Relaxed structures: Cd2HgZn2S5

One point defect at a time was put into Cd2HgZn2S5: Hg-on-Zn antisite (site 2 of 2); Cd vacancy (site 2 of 2). The perfect cell has 30 atoms. Its lattice was held, and the atoms relaxed.

Cd2HgZn2S5 (Cm), relaxed in r2SCAN:
{"group": "Cm", "cell": {"a": 13.282, "b": 3.995, "c": 9.889, "beta": 118.88}, "sites": [["Cd", "2a", 0.2906, 0.5, 0.1848], ["Cd", "2a", 0.41, 0, 0.617], ["Hg", "2a", 0.1013, 0.5, 0.4034], ["S", "2a", 0.118, 0.5, 0.6711], ["S", "2a", 0.1795, 0, 0.0247], ["S", "2a", 0.3089, 0.5, 0.4512], ["S", "2a", 0.3985, 0, 0.8664], ["S", "2a", 0.4959, 0.5, 0.2317], ["Zn", "2a", 0.2043, 0, 0.8052], ["Zn", "2a", 0.4932, 0.5, 0.9945]]}

Cd2HgZn2S5 (Cm), relaxed in PBEsol:
{"group": "Cm", "cell": {"a": 13.189, "b": 3.967, "c": 9.801, "beta": 118.97}, "sites": [["Cd", "2a", 0.2909, 0.5, 0.1852], ["Cd", "2a", 0.41, 0, 0.6166], ["Hg", "2a", 0.1015, 0.5, 0.403], ["S", "2a", 0.1174, 0.5, 0.6705], ["S", "2a", 0.18, 0, 0.0255], ["S", "2a", 0.3085, 0.5, 0.4513], ["S", "2a", 0.3985, 0, 0.8661], ["S", "2a", 0.4959, 0.5, 0.2325], ["Zn", "2a", 0.2041, 0, 0.8048], ["Zn", "2a", 0.4933, 0.5, 0.9945]]}

Cd2HgZn2S5 (Cm), relaxed in r2SCAN+D4:
{"group": "Cm", "cell": {"a": 13.228, "b": 3.978, "c": 9.854, "beta": 118.86}, "sites": [["Cd", "2a", 0.2905, 0.5, 0.1847], ["Cd", "2a", 0.4101, 0, 0.6173], ["Hg", "2a", 0.1013, 0.5, 0.4035], ["S", "2a", 0.1181, 0.5, 0.6712], ["S", "2a", 0.1793, 0, 0.0244], ["S", "2a", 0.309, 0.5, 0.4512], ["S", "2a", 0.3985, 0, 0.8665], ["S", "2a", 0.4959, 0.5, 0.2316], ["Zn", "2a", 0.2042, 0, 0.8051], ["Zn", "2a", 0.4931, 0.5, 0.9944]]}

A neutral Hg-on-Zn antisite (site 2 of 2) in Cd2HgZn2S5 (Cm), 30-atom cell, relaxed in r2SCAN:
30
Lattice="6.6409 -5.9927 0.0206 6.6409 5.9927 0.0206 -4.8033 0 8.6436" pbc="T T T"
Zn 0.016 -0.015 0.043
Zn 6.757 1.998 0.034
Zn 6.657 -1.983 0.064
S 7.159 -3.995 1.172
S 7.349 0.001 1.156
S 7.349 3.995 1.156
Zn 2.981 -2.029 1.688
Zn 9.622 0.032 1.709
Hg 2.986 1.998 1.725
S 3.46 -3.995 2.865
S 3.547 -0.162 2.959
S 3.547 4.157 2.959
Cd 6.048 -0.02 3.324
Cd 6.048 4.016 3.324
Cd 5.94 -3.995 3.382
S -0.061 0.005 4.748
S 6.533 1.998 4.744
S 6.58 -2.003 4.768
Hg 2.402 -3.995 5.169
Hg 2.438 -0.014 5.24
Hg 2.438 4.01 5.24
S 3.066 1.998 6.645
S 2.993 -2.032 6.688
S -3.647 0.034 6.667
Cd 5.492 -1.987 7.036
Cd -1.149 -0.011 7.015
Cd 5.557 1.998 7.064
S -0.329 1.998 8.292
S -0.462 -1.982 8.428
S 6.179 -0.016 8.449

A neutral Hg-on-Zn antisite (site 2 of 2) in Cd2HgZn2S5 (Cm), 30-atom cell, relaxed in PBEsol:
30
Lattice="6.5944 -5.9509 0.019 6.5944 5.9509 0.019 -4.7715 0 8.5611" pbc="T T T"
Zn 0.016 -0.016 0.044
Zn 6.707 1.984 0.033
Zn 6.61 -1.968 0.063
S 7.295 0.001 1.148
S 7.295 3.966 1.148
S 7.112 -3.967 1.162
Zn 2.962 -2.015 1.676
Zn 9.556 0.031 1.695
Hg 2.967 1.984 1.701
S 3.44 -3.967 2.845
S 3.525 -0.152 2.93
S 3.525 4.12 2.93
Cd 6.003 -0.019 3.295
Cd 6.003 3.986 3.295
Cd 5.899 -3.967 3.35
S 6.538 -1.989 4.719
S -0.056 0.005 4.7
S 6.491 1.984 4.698
Hg 2.379 -3.967 5.126
Hg 2.418 -0.017 5.188
Hg 2.418 3.984 5.188
S 2.975 -2.017 6.617
S -3.619 0.033 6.598
S 3.041 1.984 6.573
Cd -1.143 -0.012 6.944
Cd 5.451 -1.971 6.963
Cd 5.508 1.984 6.993
S -0.334 1.984 8.205
S -0.463 -1.969 8.341
S 6.132 -0.015 8.36

A neutral Hg-on-Zn antisite (site 2 of 2) in Cd2HgZn2S5 (Cm), 30-atom cell, relaxed in r2SCAN+D4:
30
Lattice="6.614 -5.9672 0.021 6.614 5.9672 0.021 -4.7832 0 8.6151" pbc="T T T"
Zn 0.017 -0.015 0.045
Zn 6.73 1.989 0.035
Zn 6.631 -1.974 0.066
S 7.13 -3.978 1.17
S 7.32 0 1.151
S 7.32 3.978 1.151
Zn 2.969 -2.021 1.682
Zn 9.583 0.032 1.703
Hg 2.976 1.989 1.721
S 3.445 -3.978 2.854
S 3.532 -0.163 2.95
S 3.532 4.141 2.95
Cd 6.025 -0.021 3.309
Cd 6.025 3.999 3.309
Cd 5.916 -3.978 3.372
S -0.061 0.005 4.733
S 6.504 1.989 4.727
S 6.553 -1.994 4.754
Hg 2.392 -3.978 5.148
Hg 2.43 -0.013 5.224
Hg 2.43 3.991 5.224
S -3.634 0.036 6.646
S 3.058 1.989 6.626
S 2.98 -2.025 6.667
Cd 5.468 -1.979 7.013
Cd -1.146 -0.01 6.992
Cd 5.541 1.989 7.042
S -0.326 1.989 8.266
S -0.459 -1.972 8.402
S 6.155 -0.017 8.423

A neutral Cd vacancy (site 2 of 2) in Cd2HgZn2S5 (Cm), 30-atom cell, relaxed in r2SCAN:
29
Lattice="6.6409 -5.9927 0.0206 6.6409 5.9927 0.0206 -4.8033 0 8.6436" pbc="T T T"
Zn 0.011 -0.007 0.038
Zn 6.652 2.004 0.058
S 7.352 -3.99 1.164
S 7.352 -0.005 1.164
S 7.361 3.995 1.184
Zn 3.034 2.023 1.648
Zn 3.025 -1.998 1.682
Zn 9.674 -0.025 1.669
S 3.498 -4.005 2.859
S 3.498 0.01 2.859
S 3.454 3.995 2.916
Cd 6.023 -3.922 3.346
Cd 6.023 -0.073 3.346
Cd 5.971 3.995 3.334
S -0.073 0.013 4.74
S 6.568 1.984 4.76
S 6.399 -1.998 4.893
Hg 2.441 -3.885 5.236
Hg 2.441 -0.11 5.236
Hg 2.205 3.995 5.218
S -3.633 -0.003 6.626
S 3.008 2 6.647
S 3.203 -1.998 6.675
Cd -1.117 0.101 7.072
Cd 5.524 1.896 7.093
S -0.412 -1.998 8.385
S 6.201 -0.109 8.429
S -0.44 2.107 8.408
Zn 1.949 -1.998 8.636

A neutral Cd vacancy (site 2 of 2) in Cd2HgZn2S5 (Cm), 30-atom cell, relaxed in PBEsol:
29
Lattice="6.5944 -5.9509 0.019 6.5944 5.9509 0.019 -4.7715 0 8.5611" pbc="T T T"
Zn -0.001 -0.003 0.038
Zn 6.593 1.987 0.057
S 7.295 -3.962 1.156
S 7.295 -0.005 1.156
S 7.304 3.967 1.171
Zn 9.61 -0.018 1.647
Zn 3.015 2.001 1.628
Zn 3.005 -1.984 1.669
S 3.48 -3.977 2.839
S 3.48 0.01 2.839
S 3.434 3.967 2.885
Cd 5.983 -3.884 3.324
Cd 5.983 -0.083 3.324
Cd 5.93 3.967 3.305
S -0.07 0.015 4.696
S 6.524 1.969 4.715
S 6.354 -1.984 4.874
Hg 2.418 -3.861 5.19
Hg 2.418 -0.106 5.19
Hg 2.204 3.967 5.155
S 3.207 -1.984 6.604
S -3.608 -0.003 6.558
S 2.986 1.987 6.577
Cd -1.114 0.099 7.007
Cd 5.481 1.884 7.026
S -0.413 -1.984 8.297
S 6.141 -0.134 8.318
S -0.454 2.117 8.299
Zn 1.936 -1.984 8.544

A neutral Cd vacancy (site 2 of 2) in Cd2HgZn2S5 (Cm), 30-atom cell, relaxed in r2SCAN+D4:
29
Lattice="6.614 -5.9672 0.021 6.614 5.9672 0.021 -4.7832 0 8.6151" pbc="T T T"
Zn 0.005 -0.009 0.037
Zn 6.619 1.998 0.058
S 7.318 -3.974 1.161
S 7.318 -0.004 1.161
S 7.332 3.978 1.18
Zn 3.02 2.015 1.639
Zn 3.017 -1.989 1.674
Zn 9.634 -0.026 1.66
S 3.486 -3.99 2.847
S 3.486 0.012 2.847
S 3.432 3.978 2.91
Cd 6.002 -3.899 3.341
Cd 6.002 -0.079 3.341
Cd 5.943 3.978 3.322
S -0.068 0.012 4.725
S 6.546 1.977 4.746
S 6.356 -1.989 4.904
Hg 2.438 -3.861 5.219
Hg 2.438 -0.117 5.219
Hg 2.188 3.978 5.202
S -3.618 -0.002 6.604
S 2.996 1.991 6.625
S 3.221 -1.989 6.661
Cd -1.11 0.107 7.05
Cd 5.504 1.882 7.071
S -0.407 -1.989 8.352
S 6.168 -0.132 8.389
S -0.446 2.121 8.368
Zn 1.947 -1.989 8.604
